Relaxed structures: La2Ir2Ni

One point defect at a time was put into La2Ir2Ni: Ir vacancy; H interstitial. The perfect cell has 30 atoms. Its lattice was held, and the atoms relaxed.

A neutral Ir vacancy in La2Ir2Ni (C2/m), 30-atom cell, relaxed in r2SCAN:
29
Lattice="8.5544 -0.0007 0 0 0 8.6533 -2.1379 -8.5136 -4.3267" pbc="T T T"
La 0.021 -5.684 -2.671
La 4.262 -5.696 -2.671
La -2.133 -8.511 -1.71
La 2.134 -8.5 -1.694
Ir -0.009 -7.003 0
Ir 4.287 -7.039 0
Ni 2.141 -5.668 0
Ni 6.414 -5.663 0
Ir 0.004 -4.272 0
Ir 4.273 -4.313 0
Ir 4.277 -1.411 0
Ir -0.002 -1.331 0
Ni 2.099 -0.089 0
Ni 6.452 -0.098 0
La -2.133 -8.511 1.71
La 2.134 -8.5 1.694
La 2.146 -2.853 1.704
La 6.409 -2.872 1.712
La 0.021 -5.684 2.671
La 4.262 -5.696 2.671
Ir 2.136 -7.187 4.327
Ir 2.153 -4.186 4.327
Ir 6.402 -4.161 4.327
Ni 0.002 -2.811 4.327
Ni 4.275 -2.775 4.327
Ir 2.11 -1.437 4.327
Ir 6.444 -1.422 4.327
La 2.146 -2.853 6.949
La 6.409 -2.872 6.942

A neutral Ir vacancy in La2Ir2Ni (C2/m), 30-atom cell, relaxed in PBEsol:
29
Lattice="8.5195 -0.0021 0 0 0 8.5614 -2.1278 -8.3718 -4.2807" pbc="T T T"
La 0.011 -5.589 -2.631
La 4.256 -5.605 -2.632
La -2.119 -8.361 -1.715
La 2.124 -8.355 -1.688
Ir -0.01 -6.909 0
Ir 4.273 -6.95 0
Ni 2.132 -5.577 0
Ni 6.389 -5.567 0
Ir 0.006 -4.182 0
Ir 4.254 -4.234 0
Ir 4.258 -1.407 0
Ir -0.004 -1.334 0
Ni 2.09 -0.076 0
Ni 6.422 -0.08 0
La -2.119 -8.361 1.715
La 2.124 -8.355 1.688
La 2.141 -2.808 1.699
La 6.38 -2.816 1.704
La 0.011 -5.589 2.631
La 4.256 -5.605 2.632
Ir 2.124 -7.048 4.281
Ir 2.147 -4.142 4.281
Ir 6.378 -4.116 4.281
Ni 0.005 -2.764 4.281
Ni 4.258 -2.728 4.281
Ir 2.103 -1.396 4.281
Ir 6.421 -1.388 4.281
La 2.141 -2.808 6.862
La 6.38 -2.816 6.857

A neutral H interstitial in La2Ir2Ni (C2/m), 30-atom cell, relaxed in r2SCAN:
{"group": "C2", "cell": {"a": 17.556, "b": 8.653, "c": 8.554, "beta": 104.09}, "sites": [["H", "2b", 0, 0.0743, 0.5], ["Ir", "4c", 0.0805, 0.6596, 0.7905], ["Ir", "4c", 0.0805, 0.6607, 0.2901], ["Ir", "4c", 0.0868, 0.1605, 0.0439], ["Ir", "4c", 0.0924, 0.1581, 0.5455], ["Ir", "4c", 0.248, 0.1603, 0.1234], ["Ir", "4c", 0.2486, 0.1641, 0.6249], ["La", "4c", 0.0001, 0.3545, 0.7488], ["La", "4c", 0.0004, 0.9599, 0.2389], ["La", "4c", 0.1659, 0.4654, 0.0835], ["La", "4c", 0.1669, 0.8551, 0.5846], ["La", "4c", 0.1674, 0.4704, 0.5831], ["La", "4c", 0.169, 0.8557, 0.0833], ["Ni", "2a", 0, 0.6597, 0], ["Ni", "2b", 0, 0.6566, 0.5], ["Ni", "4c", 0.1676, 0.161, 0.8348], ["Ni", "4c", 0.1682, 0.1634, 0.3329]]}

A neutral H interstitial in La2Ir2Ni (C2/m), 30-atom cell, relaxed in PBEsol:
{"group": "C2", "cell": {"a": 17.276, "b": 8.561, "c": 8.52, "beta": 104.25}, "sites": [["H", "2b", 0, 0.0545, 0.5], ["Ir", "4c", 0.0814, 0.6598, 0.791], ["Ir", "4c", 0.0817, 0.6617, 0.2906], ["Ir", "4c", 0.0857, 0.1628, 0.0435], ["Ir", "4c", 0.0896, 0.1571, 0.544], ["Ir", "4c", 0.2483, 0.1656, 0.6247], ["Ir", "4c", 0.2488, 0.1603, 0.1237], ["La", "4c", 0.0003, 0.9596, 0.2361], ["La", "4c", 0.0004, 0.3562, 0.7474], ["La", "4c", 0.1658, 0.4649, 0.0843], ["La", "4c", 0.1663, 0.8569, 0.5845], ["La", "4c", 0.1677, 0.4702, 0.5824], ["La", "4c", 0.1695, 0.8574, 0.0835], ["Ni", "2a", 0, 0.6602, 0], ["Ni", "2b", 0, 0.6575, 0.5], ["Ni", "4c", 0.1672, 0.1615, 0.8344], ["Ni", "4c", 0.1678, 0.1641, 0.333]]}
